Relaxed structures: HfTiMo2C4

A uniaxial stress strained HfTiMo2C4 along [010]. Positive strain is tensile. Indices refer to the conventional cell of the ordered crystal (C2/m). On the hexagonal axes of the simpler crystal in which Ti and Hf aren't told apart, [010] is of the type <11-20>. The atoms and the rest of the lattice relaxed, so that the only stress is the imposed one.

HfTiMo2C4 (C2/m), relaxed in r2SCAN:
{"group": "C2/m", "cell": {"a": 10.388, "b": 3.094, "c": 5.436, "beta": 99.5}, "sites": [["C", "4i", 0.1225, 0, 0.8813], ["C", "4i", 0.1311, 0.5, 0.3675], ["Hf", "2c", 0, 0, 0.5], ["Mo", "4i", 0.2483, 0, 0.2292], ["Ti", "2b", 0, 0.5, 0]]}

HfTiMo2C4 (C2/m), -1% uniaxial strain along [010], relaxed in r2SCAN:
{"group": "C2/m", "cell": {"a": 10.415, "b": 3.063, "c": 5.449, "beta": 99.58}, "sites": [["C", "4i", 0.1221, 0, 0.881], ["C", "4i", 0.1313, 0.5, 0.3676], ["Hf", "2c", 0, 0, 0.5], ["Mo", "4i", 0.2482, 0, 0.2283], ["Ti", "2b", 0, 0.5, 0]]}

HfTiMo2C4 (C2/m), -1% uniaxial strain along [010], relaxed in PBE:
{"group": "C2/m", "cell": {"a": 10.435, "b": 3.071, "c": 5.458, "beta": 99.69}, "sites": [["C", "4i", 0.1223, 0, 0.8815], ["C", "4i", 0.1319, 0.5, 0.3684], ["Hf", "2c", 0, 0, 0.5], ["Mo", "4i", 0.2486, 0, 0.2297], ["Ti", "2b", 0, 0.5, 0]]}

HfTiMo2C4 (C2/m), -2% uniaxial strain along [010], relaxed in r2SCAN:
{"group": "C2/m", "cell": {"a": 10.445, "b": 3.032, "c": 5.461, "beta": 99.68}, "sites": [["C", "4i", 0.1218, 0, 0.8809], ["C", "4i", 0.1315, 0.5, 0.3677], ["Hf", "2c", 0, 0, 0.5], ["Mo", "4i", 0.248, 0, 0.2277], ["Ti", "2b", 0, 0.5, 0]]}

HfTiMo2C4 (C2/m), -2% uniaxial strain along [010], relaxed in PBE:
{"group": "C2/m", "cell": {"a": 10.465, "b": 3.04, "c": 5.47, "beta": 99.81}, "sites": [["C", "4i", 0.122, 0, 0.8814], ["C", "4i", 0.1321, 0.5, 0.3685], ["Hf", "2c", 0, 0, 0.5], ["Mo", "4i", 0.2485, 0, 0.2291], ["Ti", "2b", 0, 0.5, 0]]}

HfTiMo2C4 (C2/m), -3% uniaxial strain along [010], relaxed in r2SCAN:
{"group": "C2/m", "cell": {"a": 10.476, "b": 3.001, "c": 5.473, "beta": 99.8}, "sites": [["C", "4i", 0.1216, 0, 0.8808], ["C", "4i", 0.1316, 0.5, 0.3678], ["Hf", "2c", 0, 0, 0.5], ["Mo", "4i", 0.2478, 0, 0.2272], ["Ti", "2b", 0, 0.5, 0]]}

HfTiMo2C4 (C2/m), -3% uniaxial strain along [010], relaxed in PBE:
{"group": "C2/m", "cell": {"a": 10.498, "b": 3.009, "c": 5.482, "beta": 99.94}, "sites": [["C", "4i", 0.1218, 0, 0.8812], ["C", "4i", 0.1322, 0.5, 0.3686], ["Hf", "2c", 0, 0, 0.5], ["Mo", "4i", 0.2483, 0, 0.2286], ["Ti", "2b", 0, 0.5, 0]]}

HfTiMo2C4 (C2/m), -3% uniaxial strain along [010], other dimensions held, relaxed in r2SCAN:
{"group": "C2/m", "cell": {"a": 10.388, "b": 3.001, "c": 5.436, "beta": 99.5}, "sites": [["C", "4i", 0.1214, 0, 0.8807], ["C", "4i", 0.1317, 0.5, 0.3683], ["Hf", "2c", 0, 0, 0.5], ["Mo", "4i", 0.2482, 0, 0.2278], ["Ti", "2b", 0, 0.5, 0]]}

HfTiMo2C4 (C2/m), -3% uniaxial strain along [010], other dimensions held, relaxed in PBE:
{"group": "C2/m", "cell": {"a": 10.407, "b": 3.009, "c": 5.444, "beta": 99.6}, "sites": [["C", "4i", 0.1216, 0, 0.8812], ["C", "4i", 0.1323, 0.5, 0.3689], ["Hf", "2c", 0, 0, 0.5], ["Mo", "4i", 0.2487, 0, 0.2292], ["Ti", "2b", 0, 0.5, 0]]}
